Computed properties of TiPdGe (F-43m)

The starting structure is that of TiPtSi (F-43m), with Pt replaced by Pd and Si replaced by Ge.

How was it computed?
PBEsol: plane-wave DFT (Quantum ESPRESSO), gave the structure
G0W0@PBE: many-body GW (VASP), at the PBEsol geometry
PET-OMat-S+D3(BJ): machine-learned potential, relaxed for itself

Computing times, on virtual CPUs of a shared Intel Xeon server
Method | k-points | One run
PBEsol (Quantum ESPRESSO) | 8×8×8 | 47 s on 1 CPU
TASK (GPAW) | 8×8×8 | not given
HSE03 (VASP) | 5×5×5 | not given
G0W0@PBE (VASP) | 4×4×4 | not given
PET-OMat-S+D3(BJ) | n/a | under 1 s on 1 CPU
One run is the wall time to compute the 3-atom cell from scratch, at fixed geometry with those k-points, plus any analysis of its bands, orbitals and charges, which differs between methods.

The G0W0@PBE gap is rough, as its k-mesh is coarse. For the thermal conductivity, force constants were fitted to randomly displaced supercells, with k-meshes of their own, for the phonons' Boltzmann equation with three-phonon, four-phonon and isotope scattering. The crystal is perfect, ordered and at its 0 K volume, and conduction by electrons is left out. With PBEsol, half of 51 measured crystals came within a fifth and nine in ten within a factor of 1.7, not counting the softest and most anharmonic, for which no value is given. A learned potential lacks long-range dipole forces, and is typically 10 to 25% from DFT.

What does the calculation predict?
Band gap (eV): PBEsol gives 0.71, G0W0@PBE gives 0.82
Formation energy (eV/atom): PBEsol gives −0.668, PET-OMat-S+D3(BJ) gives −0.611
Volume per atom (Å³): PBEsol gives 16.99, PET-OMat-S+D3(BJ) gives 17.04
Mean lattice thermal conductivity at 300 K (W/(m K)): PBEsol gives 28.7, PET-OMat-S+D3(BJ) gives 27.7

In PBEsol the gap is indirect; the valence edge is mainly Ti d; the conduction edge is mainly Ti d and Pd d.

What has been measured?
A sample of this composition has been made, with a cell that fits P-62m (Demchyna et al., 2006).

What is known of its stability?
At 0 K, PBEsol finds no imaginary vibration at the zone centre.

Where are the atoms?
Cubic, F-43m (No. 216), with a = 5.885 Å
Ti 4b (0, 0, 1/2)
Ge 4a (0, 0, 0)
Pd 4d (1/4, 1/4, 3/4)